Hexagonal LiCo2Tl from first principles

The starting structure is that of LiCu2Sn (P6_3/mmc), with Sn replaced by Tl and Cu replaced by Co.

Method
The geometry is from PBEsol (VASP, 520 eV cutoff) under symmetry constraints. Values from the machine-learned potential SevenNet-l3i5 follow a separate relaxation.

Computing times, on virtual CPUs of a shared server
Method | k-points | One run
PBEsol (VASP) | 11×11×5 | 2.6 min on 2 CPUs
SevenNet-l3i5 | n/a | under 1 s on 1 CPU
One run is the wall time to compute the 8-atom cell from scratch, at fixed geometry with those k-points, plus any analysis of its bands, orbitals and charges, which differs between methods.

A machine-learned potential finds that this structure, once disturbed, distorts and gains at least 49 meV per atom. The density of states is a broadened average over interpolated bands, and can be 20% or more from the value at the Fermi level itself. Bulk LiCo2Tl was computed with parallel spins. At its relaxed geometry under PBEsol, the lower of two antiparallel starts ends about 40 meV per magnetic atom higher, and no other order was tried.

Structure
data_LiCo2Tl
_symmetry_space_group_name_H-M 'P63/mmc'
_symmetry_Int_Tables_number 194
_cell_length_a 4.206
_cell_length_b 4.206
_cell_length_c 7.466
_cell_angle_alpha 90
_cell_angle_beta 90
_cell_angle_gamma 120
loop_
_atom_site_label
_atom_site_fract_x
_atom_site_fract_y
_atom_site_fract_z
Li1 0 0 0
Co1 0.6667 0.3333 0.0928
Tl1 0.3333 0.6667 0.25

Properties
Property | Method and value
Formation energy (eV/atom) | PBEsol gives 0.331, SevenNet-l3i5 gives 0.273
Spin moment per atom (μB) | PBEsol gives 0.66
Volume per atom (Å³) | PBEsol gives 14.30, SevenNet-l3i5 gives 14.81
Density of states at E_F (states/eV per atom) | PBEsol gives 1.08

It has no band gap in PBEsol, and the states at the Fermi level are mainly Co d.

Stability
At 0 K, SevenNet-l3i5 finds almost no stiffness against one strain. In PBEsol it is unstable against its elements.